Relaxed structures: InGa3O6

Biaxial strain was applied to InGa3O6 in the (0001) plane. Positive strain is tensile. The atoms and the rest of the lattice relaxed, so that the only stress is the imposed one.

InGa3O6 (R3), -0.8% biaxial strain in the (0001) plane, relaxed in PBEsol (VASP):
{"group": "R3", "cell": {"a": 5.094, "c": 13.792}, "sites": [["Ga", "3a", 0, 0, 0.1462], ["Ga", "3a", 0, 0, 0.3571], ["Ga", "3a", 0, 0, 0.8516], ["In", "3a", 0, 0, 0.6372], ["O", "9b", 0.0246, 0.3516, 0.4203], ["O", "9b", 0.0605, 0.6993, 0.9156]]}

InGa3O6 (R3), -1.6% biaxial strain in the (0001) plane, relaxed in PBEsol (VASP):
{"group": "R3", "cell": {"a": 5.053, "c": 13.884}, "sites": [["Ga", "3a", 0, 0, 0.1468], ["Ga", "3a", 0, 0, 0.3566], ["Ga", "3a", 0, 0, 0.8508], ["In", "3a", 0, 0, 0.6378], ["O", "9b", 0.0243, 0.3515, 0.4204], ["O", "9b", 0.0607, 0.7, 0.9156]]}

InGa3O6 (R3), -2.4% biaxial strain in the (0001) plane, relaxed in PBEsol (VASP):
{"group": "R3", "cell": {"a": 5.012, "c": 13.98}, "sites": [["Ga", "3a", 0, 0, 0.1473], ["Ga", "3a", 0, 0, 0.3561], ["Ga", "3a", 0, 0, 0.85], ["In", "3a", 0, 0, 0.6384], ["O", "9b", 0.024, 0.3512, 0.4204], ["O", "9b", 0.0608, 0.7007, 0.9156]]}

InGa3O6 (R3), -2.4% biaxial strain in the (0001) plane, other dimensions held, relaxed in PBEsol (VASP):
{"group": "R3", "cell": {"a": 5.012, "c": 13.7}, "sites": [["Ga", "3a", 0, 0, 0.1462], ["Ga", "3a", 0, 0, 0.3565], ["Ga", "3a", 0, 0, 0.8505], ["In", "3a", 0, 0, 0.6367], ["O", "9b", 0.0246, 0.3513, 0.4206], ["O", "9b", 0.0619, 0.7016, 0.9161]]}
